Relaxed structures: MgCd2Se2Te

One point defect at a time was put into MgCd2Se2Te: Se-on-Te antisite; Te interstitial; H interstitial. The perfect cell has 24 atoms. Its lattice was held, and the atoms relaxed.

MgCd2Se2Te (P3m1), relaxed in r2SCAN (VASP):
{"group": "P3m1", "cell": {"a": 4.399, "c": 10.758}, "sites": [["Cd", "1b", "1/3", "2/3", 0.3143], ["Cd", "1c", "2/3", "1/3", 0.683], ["Mg", "1a", 0, 0, 0.0022], ["Se", "1a", 0, 0, 0.7632], ["Se", "1b", "1/3", "2/3", 0.0674], ["Te", "1c", "2/3", "1/3", 0.4199]]}

MgCd2Se2Te (P3m1), relaxed in SOGGA (VASP):
{"group": "P3m1", "cell": {"a": 4.364, "c": 10.623}, "sites": [["Cd", "1b", "1/3", "2/3", 0.6848], ["Cd", "1c", "2/3", "1/3", 0.3171], ["Mg", "1a", 0, 0, 0.9971], ["Se", "1a", 0, 0, 0.2389], ["Se", "1b", "1/3", "2/3", 0.9318], ["Te", "1c", "2/3", "1/3", 0.5803]]}

A neutral Se-on-Te antisite in MgCd2Se2Te (P3m1), 24-atom cell, relaxed in r2SCAN (VASP):
{"group": "P3m1", "cell": {"a": 8.797, "c": 10.758}, "sites": [["Cd", "1a", 0, 0, 0.3323], ["Cd", "1b", "1/3", "2/3", 0.6878], ["Cd", "3d", 0.0001, 0.5, 0.3165], ["Cd", "3d", 0.3213, 0.1606, 0.6797], ["Mg", "1c", "2/3", "1/3", 0.9928], ["Mg", "3d", 0.1655, 0.331, 0.9999], ["Se", "1a", 0, 0, 0.5831], ["Se", "1b", "1/3", "2/3", 0.9358], ["Se", "1c", "2/3", "1/3", 0.2334], ["Se", "3d", 0.1646, 0.3291, 0.2402], ["Se", "3d", 0.3311, 0.1655, 0.9283], ["Te", "3d", 0.5, 0.0001, 0.5803]]}

A neutral Se-on-Te antisite in MgCd2Se2Te (P3m1), 24-atom cell, relaxed in PBEsol (VASP):
{"group": "P3m1", "cell": {"a": 8.754, "c": 10.662}, "sites": [["Cd", "1b", "1/3", "2/3", 0.3324], ["Cd", "1c", "2/3", "1/3", 0.6867], ["Cd", "3d", 0.1727, 0.3453, 0.6787], ["Cd", "3d", 0.3334, 0.1667, 0.317], ["Mg", "1a", 0, 0, 0.9922], ["Mg", "3d", 0.0023, 0.5011, 0.9994], ["Se", "1a", 0, 0, 0.2351], ["Se", "1b", "1/3", "2/3", 0.5833], ["Se", "1c", "2/3", "1/3", 0.9349], ["Se", "3d", 0.0041, 0.502, 0.2419], ["Se", "3d", 0.1678, 0.3356, 0.9274], ["Te", "3d", 0.3332, 0.1666, 0.5807]]}

A neutral Se-on-Te antisite in MgCd2Se2Te (P3m1), 24-atom cell, relaxed in SOGGA (VASP):
{"group": "P3m1", "cell": {"a": 8.727, "c": 10.623}, "sites": [["Cd", "1a", 0, 0, 0.3326], ["Cd", "1b", "1/3", "2/3", 0.687], ["Cd", "3d", 0.0001, 0.5, 0.3168], ["Cd", "3d", 0.3213, 0.1606, 0.6787], ["Mg", "1c", "2/3", "1/3", 0.9919], ["Mg", "3d", 0.1655, 0.331, 0.9993], ["Se", "1a", 0, 0, 0.5833], ["Se", "1b", "1/3", "2/3", 0.935], ["Se", "1c", "2/3", "1/3", 0.2354], ["Se", "3d", 0.1646, 0.3291, 0.2423], ["Se", "3d", 0.3311, 0.1656, 0.9272], ["Te", "3d", 0.5, 0.0001, 0.5806]]}

A neutral Te interstitial in MgCd2Se2Te (P3m1), 24-atom cell, relaxed in r2SCAN (VASP):
25
Lattice="8.7975 0 0 -4.3987 7.6189 0 0 0 10.7578" pbc="T T T"
Mg 4.434 7.504 0.176
Se 6.549 3.676 2.254
Se 2.475 3.825 2.315
Se 4.037 0.266 2.393
Se 8.675 0.016 2.692
Cd 0.655 5.609 2.785
Cd 6.324 1.198 3.178
Cd 4.619 5.084 3.335
Cd 1.143 2.068 3.814
Te -0.732 4.158 4.687
Te 2.306 0.991 6.147
Te 6.657 1.078 6.117
Te 4.429 4.912 6.15
Cd 4.47 2.354 7.216
Te 0.136 4.756 7.271
Cd -2.291 6.163 7.478
Cd 2.421 6.317 7.452
Cd 0.123 1.924 7.592
Se 4.46 2.498 9.819
Se -2.219 6.316 10.108
Se 2.255 6.332 10.108
Se 0.073 2.338 10.195
Mg -2.138 3.727 10.492
Mg 2.285 3.726 10.541
Mg 4.408 0.03 10.657

A neutral Te interstitial in MgCd2Se2Te (P3m1), 24-atom cell, relaxed in PBEsol (VASP):
25
Lattice="8.7537 0 0 -4.3768 7.5809 0 0 0 10.6619" pbc="T T T"
Mg 4.416 7.443 0.189
Se 6.502 3.641 2.253
Se 2.413 3.828 2.294
Se 3.967 0.289 2.395
Se 8.624 0.008 2.703
Cd 0.578 5.585 2.768
Cd 6.276 1.157 3.143
Cd 4.555 5.034 3.302
Cd 1.107 2.073 3.798
Te -0.767 4.108 4.661
Te 6.651 1.099 6.049
Te 2.337 0.993 6.072
Te 4.445 4.896 6.098
Cd 4.475 2.354 7.157
Te 0.152 4.719 7.24
Cd 2.414 6.291 7.339
Cd -2.245 6.151 7.407
Cd 0.163 1.894 7.518
Se 4.45 2.497 9.741
Se -2.187 6.291 10.021
Se 2.249 6.308 9.989
Se 0.081 2.306 10.106
Mg -2.099 3.715 10.373
Mg 2.264 3.721 10.41
Mg 4.406 0.034 10.567

A neutral Te interstitial in MgCd2Se2Te (P3m1), 24-atom cell, relaxed in SOGGA (VASP):
25
Lattice="8.7274 0 0 -4.3637 7.5581 0 0 0 10.6228" pbc="T T T"
Mg 4.4 7.408 0.207
Se 6.511 3.645 2.237
Se 2.402 3.813 2.284
Se 3.942 0.296 2.398
Se 8.594 0.006 2.715
Cd 0.576 5.572 2.753
Cd 6.253 1.166 3.116
Cd 4.547 5.008 3.282
Cd 1.079 2.084 3.797
Te -0.773 4.112 4.664
Te 2.355 0.973 6.026
Te 6.645 1.103 6.015
Te 4.414 4.874 6.071
Cd 4.472 2.341 7.135
Te 0.141 4.691 7.248
Cd 2.39 6.278 7.307
Cd -2.258 6.129 7.377
Cd 0.189 1.863 7.483
Se 4.442 2.499 9.709
Se -2.181 6.279 9.984
Se 2.237 6.293 9.953
Se 0.087 2.28 10.065
Mg -2.073 3.708 10.31
Mg 2.249 3.712 10.359
Mg 4.392 0.042 10.534

A neutral H interstitial in MgCd2Se2Te (P3m1), 24-atom cell, relaxed in r2SCAN (VASP):
25
Lattice="8.7975 0 0 -4.3987 7.6189 0 0 0 10.7578" pbc="T T T"
Mg 2.135 3.847 0.019
Se -3.983 7.379 2.38
Se 4.318 0.023 2.543
Se 6.538 3.868 2.543
Se 2.098 3.868 2.578
H 7.858 0.542 2.887
Cd -0.104 5.139 3.434
Cd 2.246 1.379 3.469
Cd 4.328 4.984 3.469
Cd 6.325 1.427 3.574
Te -0.024 5.093 6.24
Te 2.095 1.321 6.27
Te 4.302 5.144 6.27
Te 6.448 1.356 6.393
Cd -2.224 6.363 7.307
Cd -0.099 2.586 7.432
Cd 2.109 6.412 7.432
Cd 4.239 2.632 7.474
Se -2.183 6.34 9.947
Se -0.045 2.553 10.083
Se 4.319 2.586 10.113
Se 2.165 6.381 10.083
Mg -4.371 7.603 10.602
Mg 4.349 0.036 10.741
Mg 6.542 3.834 10.741

A neutral H interstitial in MgCd2Se2Te (P3m1), 24-atom cell, relaxed in PBEsol (VASP):
25
Lattice="8.7537 0 0 -4.3768 7.5809 0 0 0 10.6619" pbc="T T T"
Mg 2.122 3.829 0.009
Se -3.97 7.346 2.372
Se 4.294 0.017 2.539
Se 6.509 3.854 2.539
Se 2.09 3.847 2.57
H 7.808 0.546 2.85
Cd 2.233 1.372 3.445
Cd 4.305 4.961 3.445
Cd -0.093 5.108 3.413
Cd 6.269 1.434 3.543
Te 2.094 1.312 6.222
Te -0.019 5.065 6.193
Te 4.287 5.111 6.222
Te 6.431 1.341 6.329
Cd -2.21 6.33 7.235
Cd -0.09 2.57 7.357
Cd 4.234 2.609 7.398
Cd 2.106 6.374 7.357
Se -2.178 6.311 9.855
Se -0.049 2.546 9.986
Se 4.297 2.573 10.017
Se 2.147 6.351 9.986
Mg -4.358 7.57 10.49
Mg 4.322 0.038 10.638
Mg 6.505 3.819 10.638

A neutral H interstitial in MgCd2Se2Te (P3m1), 24-atom cell, relaxed in SOGGA (VASP):
25
Lattice="8.7274 0 0 -4.3637 7.5581 0 0 0 10.6228" pbc="T T T"
Mg 2.111 3.82 0.008
Se -3.94 7.313 2.359
Se 4.287 0.019 2.533
Se 6.491 3.836 2.533
Se 2.081 3.837 2.564
H 7.794 0.539 2.842
Cd 2.231 1.37 3.43
Cd 4.293 4.941 3.43
Cd -0.097 5.095 3.4
Cd 6.26 1.424 3.534
Te 2.08 1.308 6.197
Te -0.013 5.046 6.169
Te 4.271 5.103 6.197
Te 6.395 1.346 6.311
Cd -2.199 6.308 7.202
Cd -0.098 2.56 7.334
Cd 2.098 6.363 7.334
Cd 4.203 2.612 7.376
Se -2.164 6.288 9.812
Se -0.051 2.536 9.952
Se 4.28 2.568 9.984
Se 2.142 6.335 9.952
Mg -4.337 7.543 10.446
Mg 4.309 0.04 10.596
Mg 6.484 3.806 10.596
